MnPt4Cd3 (Pmmm)

MnPt4Cd3 was modelled from MnPd4Zn3 (Pmmm) by replacing Pd by Pt, then replacing Zn by Cd.

How was it computed?
r2SCAN: meta-GGA DFT (our DFT code), gave the structure
HSE06: hybrid DFT (our DFT code), relaxed for itself
PBEsol: plane-wave DFT (our DFT code), relaxed for itself

Computing times, on virtual CPUs of a shared AMD EPYC server
Method | k-points | One run
r2SCAN (our DFT code) | 10×9×5 | 79 s on 2 CPUs
r2SCAN (VASP) | 10×9×5 | not given
PBEsol (our DFT code) | 10×9×5 | 90 s on 1 CPU
r2SCAN (our DFT code, second run) | 10×9×5 | 53 s on 2 CPUs
HSE06 (our DFT code) | 8×7×4 | 64 s on 12 CPUs
PBEsol+DMFT (w2dynamics) | 10×8×4 | not given
One run is the wall time to compute the 8-atom cell from scratch, at fixed geometry with those k-points, plus any analysis of its bands, orbitals and charges, which differs between methods. DMFT's k-points and times are for primitive cells, which can have fewer atoms, and one run covers its bands and all the iterations of its loop.

The formation energy's elemental references include antiferromagnetic fcc Mn. HSE06 tends to make a metal's bands too wide and its moments too large, so a GGA is often nearer to measurement. The density of states is a broadened average over interpolated bands, and can be 20% or more from the value at the Fermi level itself. Bulk MnPt4Cd3 was computed with parallel spins. At its relaxed geometry under PBEsol, the lower of two antiparallel starts ends within 15 meV per magnetic atom, so the true order is left open.

What does the calculation predict?
Formation energy (eV/atom): r2SCAN gives −0.466, HSE06 gives −0.553, PBEsol gives −0.302
Spin moment per atom (μB): r2SCAN gives 0.59, HSE06 gives 0.60, PBEsol gives 0.57
Volume per atom (Å³): r2SCAN gives 16.54, HSE06 gives 16.65, PBEsol gives 16.09
Bulk modulus (GPa): PBEsol gives 173
Density of states at E_F (states/eV per atom): r2SCAN gives 0.24, HSE06 gives 0.20, PBEsol gives 0.29
Shear modulus (GPa): PBEsol gives 60

It has no band gap in r2SCAN. It has none in HSE06 either. Dynamical mean-field theory (PBEsol+DMFT in w2dynamics; U = 6 eV and J = 0.76 eV on Mn d) describes the paramagnet at 600 K. Such results depend on U and J. The paramagnet is a bad metal, in which d electrons of Mn scatter too strongly to form quasiparticles, so it has no mass enhancement. It has unscreened d moments of up to 4.1 μB.

What is known of its stability?
At 0 K, PBEsol finds no imaginary vibration at the zone centre.

Where are the atoms?
The crystal is orthorhombic (Pmmm). Its primitive cell in POSCAR format:
MnPt4Cd3
1.0
3.7645 0 0
0 4.1995 0
0 0 8.3692
Mn Cd Pt
1 3 4
Direct
0 0 0
0 0 0.5
0 0.5 0.2477
0 0.5 0.7523
0.5 0.5 0
0.5 0.5 0.5
0.5 0 0.238
0.5 0 0.762